Crystal record: Cu2NiSn (P21/m)

The starting structure is that of Cu3Sn (Pmmn), with 1/3 of the Cu replaced by Ni in one ordered arrangement.

The geometry is from PBEsol (VASP, 500 eV cutoff) under symmetry constraints. Values from the machine-learned potential SevenNet-0 follow a separate relaxation.

Computing times, on virtual CPUs of a shared server
Method | k-points | One run
PBEsol (VASP) | 8×9×7 | 2.9 min on 4 CPUs
r2SCAN (VASP) | 8×9×7 | 3.9 min on 12 CPUs
SevenNet-0 | n/a | under 1 s on 1 CPU
One run is the wall time to compute the 8-atom cell from scratch, at fixed geometry with those k-points, plus any analysis of its bands, orbitals and charges, which differs between methods.

The density of states is a broadened average over interpolated bands, and can be 20% or more from the value at the Fermi level itself. The properties listed below are for a state with no moment on Ni.

The crystal is monoclinic (P21/m). Its primitive cell in extended XYZ format, in Å:
8
Lattice="4.5808 0 -0.0212 0 4.2879 0 -0.0246 0 5.4091" pbc="T T T"
Ni 3.772 3.216 5.391
Ni 0.785 1.072 -0.003
Cu 3.175 1.072 3.997
Cu 3.8 3.216 2.693
Cu 0.756 1.072 2.695
Cu 1.381 3.216 1.391
Sn 3.083 1.072 1.248
Sn 1.473 3.216 4.14

Property | Method and value
Formation energy (eV/atom) | PBEsol gives −0.100, SevenNet-0 gives −0.083
Volume per atom (Å³) | PBEsol gives 13.28, SevenNet-0 gives 13.76
Bulk modulus (GPa) | SevenNet-0 gives 128
Density of states at E_F (states/eV per atom) | PBEsol gives 0.43

It has no band gap in PBEsol.

A sample of this composition has been made, with a cell that fits Fm-3m (Schmetterer et al., 2014).

At 0 K, SevenNet-0 finds no imaginary vibration in a supercell of 64 atoms.